Relaxed structures: TiSe2

Biaxial strain was applied to TiSe2 in the (0001) plane. Positive strain is tensile. The atoms and the rest of the lattice relaxed, so that the only stress is the imposed one.

TiSe2 (P-3m1), -1.5% biaxial strain in the (0001) plane, relaxed in PBE+D3(BJ) (VASP):
{"group": "P-3m1", "cell": {"a": 3.429, "c": 5.907}, "sites": [["Se", "2d", "1/3", "2/3", 0.733], ["Ti", "1a", 0, 0, 0]]}

TiSe2 (P-3m1), -0.75% biaxial strain in the (0001) plane, relaxed in PBE+D3(BJ) (VASP):
{"group": "P-3m1", "cell": {"a": 3.455, "c": 5.881}, "sites": [["Se", "2d", "1/3", "2/3", 0.7338], ["Ti", "1a", 0, 0, 0]]}

TiSe2 (P-3m1), +0.75% biaxial strain in the (0001) plane, relaxed in PBE+D3(BJ) (VASP):
{"group": "P-3m1", "cell": {"a": 3.508, "c": 5.835}, "sites": [["Se", "2d", "1/3", "2/3", 0.7355], ["Ti", "1a", 0, 0, 0]]}

TiSe2 (P-3m1), +1.5% biaxial strain in the (0001) plane, relaxed in PBE+D3(BJ) (VASP):
{"group": "P-3m1", "cell": {"a": 3.534, "c": 5.813}, "sites": [["Se", "2d", "1/3", "2/3", 0.7364], ["Ti", "1a", 0, 0, 0]]}

TiSe2 (P-3m1), +1.5% biaxial strain in the (0001) plane, other dimensions held, relaxed in PBE+D3(BJ) (VASP):
{"group": "P-3m1", "cell": {"a": 3.534, "c": 5.857}, "sites": [["Se", "2d", "1/3", "2/3", 0.7379], ["Ti", "1a", 0, 0, 0]]}
